Relaxed structures: BaZnSi

Films of BaZnSi with (11-20) faces were cut to different thicknesses. Each has the bulk's composition, and bare surfaces. The in-plane lattice was held at the bulk's, and all atoms relaxed.

BaZnSi (P63/mmc), relaxed in r2SCAN+D3(BJ)-ATM:
{"group": "P6_3/mmc", "cell": {"a": 4.33, "c": 9.793}, "sites": [["Ba", "2a", 0, 0, 0], ["Si", "2d", "1/3", "2/3", 0.75], ["Zn", "2c", "1/3", "2/3", 0.25]]}

The (11-20) surface of BaZnSi (P63/mmc), 4.3 Å film, relaxed in r2SCAN:
12
Lattice="9.8475 0 0 0 7.5336 0 0 0 15.1488" pbc="T T F"
Ba 0 3.767 6.312
Ba 4.924 3.767 6.312
Si 2.462 1.334 6.573
Si 7.386 6.199 6.573
Zn 7.386 0.961 6.823
Zn 2.462 6.572 6.823
Zn 2.462 2.805 8.326
Zn 7.386 4.728 8.326
Si 7.386 2.433 8.576
Si 2.462 5.101 8.576
Ba 0 0 8.837
Ba 4.924 0 8.837

The (11-20) surface of BaZnSi (P63/mmc), 4.3 Å film, relaxed in PBEsol:
12
Lattice="9.6964 0 0 0 7.4436 0 0 0 15.1488" pbc="T T F"
Ba 0 3.722 6.343
Ba 4.848 3.722 6.343
Si 2.424 1.324 6.568
Si 7.272 6.12 6.568
Zn 7.272 0.973 6.785
Zn 2.424 6.471 6.785
Zn 2.424 2.749 8.364
Zn 7.272 4.695 8.364
Si 7.272 2.398 8.581
Si 2.424 5.046 8.581
Ba 0 0 8.806
Ba 4.848 0 8.806

The (11-20) surface of BaZnSi (P63/mmc), 6.4 Å film, relaxed in r2SCAN:
18
Lattice="9.8475 0 0 0 7.5336 0 0 0 17.2975" pbc="T T F"
Ba 0 3.767 6.324
Ba 4.924 3.767 6.324
Si 2.462 1.473 6.401
Si 7.386 6.061 6.401
Zn 7.386 0.831 6.843
Zn 2.462 6.703 6.843
Ba 0 0 8.649
Ba 4.924 0 8.649
Zn 2.462 2.426 8.649
Si 7.386 2.592 8.649
Si 2.462 4.941 8.649
Zn 7.386 5.107 8.649
Zn 7.386 0.831 10.454
Zn 2.462 6.703 10.454
Si 2.462 1.473 10.897
Si 7.386 6.061 10.897
Ba 0 3.767 10.973
Ba 4.924 3.767 10.973

The (11-20) surface of BaZnSi (P63/mmc), 6.4 Å film, relaxed in PBEsol:
18
Lattice="9.6964 0 0 0 7.4436 0 0 0 17.2975" pbc="T T F"
Si 2.424 1.452 6.412
Ba 0 3.722 6.366
Ba 4.848 3.722 6.366
Si 7.272 5.991 6.412
Zn 7.272 0.861 6.836
Zn 2.424 6.583 6.836
Ba 0 0 8.649
Ba 4.848 0 8.649
Zn 2.424 2.391 8.649
Si 7.272 2.583 8.649
Si 2.424 4.861 8.649
Zn 7.272 5.053 8.649
Zn 7.272 0.861 10.461
Zn 2.424 6.583 10.461
Si 2.424 1.452 10.885
Ba 0 3.722 10.931
Ba 4.848 3.722 10.931
Si 7.272 5.991 10.885

The (11-20) surface of BaZnSi (P63/mmc), 8.6 Å film, relaxed in r2SCAN:
24
Lattice="9.8475 0 0 0 7.5336 0 0 0 19.4463" pbc="T T F"
Ba 0 3.767 6.271
Ba 4.924 3.767 6.271
Si 2.462 1.447 6.514
Si 7.386 6.087 6.514
Zn 7.386 0.866 6.853
Zn 2.462 6.668 6.853
Si 7.386 2.556 8.545
Si 2.462 4.978 8.545
Ba 0 0 8.744
Ba 4.924 0 8.744
Zn 2.462 2.501 8.662
Zn 7.386 5.033 8.662
Ba 0 3.767 10.703
Ba 4.924 3.767 10.703
Zn 7.386 1.266 10.784
Zn 2.462 6.268 10.784
Si 2.462 1.211 10.901
Si 7.386 6.323 10.901
Zn 2.462 2.901 12.593
Zn 7.386 4.633 12.593
Si 7.386 2.32 12.932
Si 2.462 5.214 12.932
Ba 0 0 13.175
Ba 4.924 0 13.175

The (11-20) surface of BaZnSi (P63/mmc), 8.6 Å film, relaxed in PBEsol:
24
Lattice="9.6964 0 0 0 7.4436 0 0 0 19.4463" pbc="T T F"
Ba 0 3.722 6.328
Ba 4.848 3.722 6.328
Si 2.424 1.445 6.535
Si 7.272 5.998 6.535
Zn 7.272 0.869 6.857
Zn 2.424 6.575 6.857
Si 7.272 2.541 8.556
Si 2.424 4.902 8.556
Zn 2.424 2.455 8.695
Zn 7.272 4.988 8.695
Ba 0 0 8.759
Ba 4.848 0 8.759
Ba 0 3.722 10.687
Ba 4.848 3.722 10.687
Zn 7.272 1.266 10.752
Zn 2.424 6.177 10.752
Si 2.424 1.181 10.89
Si 7.272 6.263 10.89
Zn 2.424 2.853 12.589
Zn 7.272 4.59 12.589
Si 7.272 2.276 12.912
Si 2.424 5.167 12.912
Ba 0 0 13.118
Ba 4.848 0 13.118

The (11-20) surface of BaZnSi (P63/mmc), 8.6 Å film, relaxed in r2SCAN+D3(BJ)-ATM:
24
Lattice="9.7935 0 0 0 7.4999 0 0 0 19.4463" pbc="T T F"
Ba 0 3.75 6.272
Ba 4.897 3.75 6.272
Si 2.448 1.435 6.515
Si 7.345 6.065 6.515
Zn 7.345 0.872 6.855
Zn 2.448 6.628 6.855
Si 7.345 2.551 8.55
Si 2.448 4.949 8.55
Ba 0 0 8.748
Ba 4.897 0 8.748
Zn 2.448 2.484 8.663
Zn 7.345 5.016 8.663
Ba 0 3.75 10.698
Ba 4.897 3.75 10.698
Zn 7.345 1.266 10.783
Zn 2.448 6.234 10.783
Si 2.448 1.199 10.896
Si 7.345 6.301 10.896
Zn 2.448 2.878 12.591
Zn 7.345 4.622 12.591
Si 7.345 2.315 12.931
Si 2.448 5.185 12.931
Ba 0 0 13.174
Ba 4.897 0 13.174
